Relaxed structures: Ti6TaCo5

Films of Ti6TaCo5 with (001) faces were cut to different thicknesses. Each has the bulk's composition, and bare surfaces. Indices refer to the conventional cell of the ordered crystal (Immm). On the cubic axes of the simpler crystal in which Co and Ta aren't told apart, (001) is of the type {110}. The in-plane lattice was held at the bulk's, and all atoms relaxed.

Ti6TaCo5 (Immm), spin-polarized, relaxed in r2SCAN (doubtful):
{"group": "Immm", "cell": {"a": 4.286, "b": 6.069, "c": 12.861}, "sites": [["Co", "2c", 0, 0, 0.5], ["Co", "4i", 0, 0, 0.1686], ["Co", "4j", 0, 0.5, 0.169], ["Ta", "2b", 0, 0.5, 0.5], ["Ti", "4g", 0, 0.2581, 0], ["Ti", "8l", 0, 0.2466, 0.3304]]}

The (001) surface of Ti6TaCo5 (Immm), 6.3 Å film, spin-polarized, relaxed in PBEsol:
12
Lattice="6.0285 0 0 0 4.202 0 0 0 17.2972" pbc="T T F"
Ti 1.449 0 6.486
Ti 4.579 0 6.486
Co 0 2.101 6.738
Co 3.014 2.101 6.776
Co 0 0 8.649
Ta 3.014 0 8.649
Ti 1.407 2.101 8.649
Ti 4.621 2.101 8.649
Co 3.014 2.101 10.521
Co 0 2.101 10.56
Ti 1.449 0 10.812
Ti 4.579 0 10.812

The (001) surface of Ti6TaCo5 (Immm), 6.3 Å film, spin-polarized, relaxed in r2SCAN (doubtful):
12
Lattice="6.0674 0 0 0 4.2871 0 0 0 17.2972" pbc="T T F"
Ti 1.47 0 6.443
Ti 4.597 0 6.443
Co 0 2.144 6.686
Co 3.034 2.144 6.722
Co 0 0 8.649
Ta 3.034 0 8.649
Ti 1.437 2.144 8.649
Ti 4.63 2.144 8.649
Co 0 2.144 10.611
Co 3.034 2.144 10.575
Ti 1.47 0 10.854
Ti 4.597 0 10.854

The (001) surface of Ti6TaCo5 (Immm), 12.6 Å film, spin-polarized, relaxed in PBEsol:
24
Lattice="6.0285 0 0 0 4.202 0 0 0 23.5951" pbc="T T F"
Ti 1.481 0 6.493
Ti 4.548 0 6.493
Co 0 2.101 6.767
Co 3.014 2.101 6.761
Ti 1.432 2.101 8.636
Ti 4.597 2.101 8.636
Co 0 0 8.672
Ta 3.014 0 8.674
Ti 1.479 0 10.795
Ti 4.549 0 10.795
Co 0 2.101 10.791
Co 3.014 2.101 10.806
Co 0 0 12.789
Co 3.014 0 12.804
Ti 1.535 2.101 12.8
Ti 4.493 2.101 12.8
Ta 0 2.101 14.921
Co 3.014 2.101 14.924
Ti 1.583 0 14.959
Ti 4.446 0 14.959
Co 0 0 16.834
Co 3.014 0 16.828
Ti 1.534 2.101 17.102
Ti 4.495 2.101 17.102

The (001) surface of Ti6TaCo5 (Immm), 12.6 Å film, spin-polarized, relaxed in r2SCAN (doubtful):
24
Lattice="6.0674 0 0 0 4.2871 0 0 0 23.5951" pbc="T T F"
Ti 1.479 0 6.381
Ti 4.588 0 6.381
Co 0 2.144 6.641
Co 3.034 2.144 6.658
Co 0 0 8.585
Ta 3.034 0 8.552
Ti 1.444 2.144 8.585
Ti 4.624 2.144 8.585
Co 3.034 2.144 10.747
Ti 1.494 0 10.763
Ti 4.573 0 10.763
Co 0 2.144 10.768
Co 0 0 12.848
Co 3.034 0 12.827
Ti 1.539 2.144 12.832
Ti 4.528 2.144 12.832
Ti 1.59 0 15.01
Ti 4.477 0 15.01
Ta 0 2.144 15.043
Co 3.034 2.144 15.01
Co 0 0 16.937
Co 3.034 0 16.954
Ti 1.555 2.144 17.214
Ti 4.513 2.144 17.214

The (001) surface of Ti6TaCo5 (Immm), 18.9 Å film, spin-polarized, relaxed in PBEsol:
36
Lattice="6.0285 0 0 0 4.202 0 0 0 29.8931" pbc="T T F"
Ti 1.482 0 6.502
Ti 4.547 0 6.502
Co 0 2.101 6.779
Co 3.014 2.101 6.763
Ti 1.434 2.101 8.646
Ti 4.594 2.101 8.646
Co 0 0 8.675
Ta 3.014 0 8.676
Ti 1.482 0 10.8
Ti 4.547 0 10.8
Co 0 2.101 10.805
Co 3.014 2.101 10.814
Co 0 0 12.8
Co 3.014 0 12.832
Ti 1.536 2.101 12.807
Ti 4.493 2.101 12.807
Ti 1.562 0 14.947
Ti 4.466 0 14.947
Ta 0 2.101 14.947
Co 3.014 2.101 14.947
Co 0 0 17.093
Co 3.014 0 17.061
Ti 1.536 2.101 17.086
Ti 4.493 2.101 17.086
Ti 1.482 0 19.094
Ti 4.547 0 19.094
Co 0 2.101 19.088
Co 3.014 2.101 19.079
Co 0 0 21.218
Ta 3.014 0 21.218
Ti 1.434 2.101 21.247
Ti 4.594 2.101 21.247
Co 0 2.101 23.114
Co 3.014 2.101 23.13
Ti 1.482 0 23.392
Ti 4.547 0 23.392

The (001) surface of Ti6TaCo5 (Immm), 18.9 Å film, spin-polarized, relaxed in r2SCAN (doubtful):
36
Lattice="6.0674 0 0 0 4.2871 0 0 0 29.8931" pbc="T T F"
Ti 1.479 0 6.311
Ti 4.589 0 6.311
Co 0 2.144 6.577
Co 3.034 2.144 6.594
Co 0 0 8.521
Ta 3.034 0 8.48
Ti 1.445 2.144 8.521
Ti 4.622 2.144 8.521
Ti 1.496 0 10.701
Ti 4.572 0 10.701
Co 0 2.144 10.702
Co 3.034 2.144 10.68
Co 0 0 12.778
Co 3.034 0 12.774
Ti 1.538 2.144 12.769
Ti 4.53 2.144 12.769
Ti 1.57 0 14.947
Ti 4.498 0 14.947
Ta 0 2.144 14.947
Co 3.034 2.144 14.947
Co 0 0 17.115
Co 3.034 0 17.119
Ti 1.538 2.144 17.124
Ti 4.53 2.144 17.124
Ti 1.496 0 19.192
Ti 4.572 0 19.192
Co 0 2.144 19.191
Co 3.034 2.144 19.213
Co 0 0 21.372
Ta 3.034 0 21.413
Ti 1.445 2.144 21.372
Ti 4.622 2.144 21.372
Co 0 2.144 23.316
Co 3.034 2.144 23.299
Ti 1.479 0 23.582
Ti 4.589 0 23.582
